Sr2ZrSnO6 (Pmm2)

Sr2ZrSnO6 was built from Sr2ZrTiO6 (Pmm2; itself made from PbTiO3 by substitution) by replacing Ti by Sn.

We optimised the atoms and lattice with plane-wave PBEsol in VASP, keeping the symmetry. For comparison we relaxed it with the machine-learned potential MACE-MPA-0.

Computing times, on virtual CPUs of a shared server
Method | k-points | One run
PBEsol (VASP) | 9×4×8 | 3.2 min on 4 CPUs
MACE-MPA-0 | n/a | under 1 s on 1 CPU
One run is the wall time to compute the 10-atom cell from scratch, at fixed geometry with those k-points, plus any analysis of its bands, orbitals and charges, which differs between methods.

A machine-learned potential finds that this structure, once disturbed, distorts and gains at least 43 meV per atom.

The crystal is orthorhombic, Pmm2 (No. 25), with a = 4.107 Å, b = 8.155 Å, c = 4.117 Å. Its sites are O 2h (1/2, 0.247, 0.467), 1a (0, 0, 0.468), 1c (1/2, 0, 0.960), 1b (0, 1/2, 0.488), 1d (1/2, 1/2, 0.966); Sn 1c (1/2, 0, 0.458); Sr 2g (0, 0.246, 0.943); Zr 1d (1/2, 1/2, 0.460). Zr has 6 O at 2.03 to 2.09 Å; Sn has 6 O at 2.02 to 2.07 Å.

Band gap (eV): PBEsol gives 2.63
Formation energy (eV/atom): PBEsol gives −2.845, MACE-MPA-0 gives −2.846
Volume per atom (Å³): PBEsol gives 13.79, MACE-MPA-0 gives 14.34
Harmonic-mean electron mass (m_e): PBEsol gives 0.322

In PBEsol the gap is indirect; the valence edge is mainly O p; the conduction edge is mainly Sn s and O s.

At 0 K, MACE-MPA-0 finds it unstable against strain.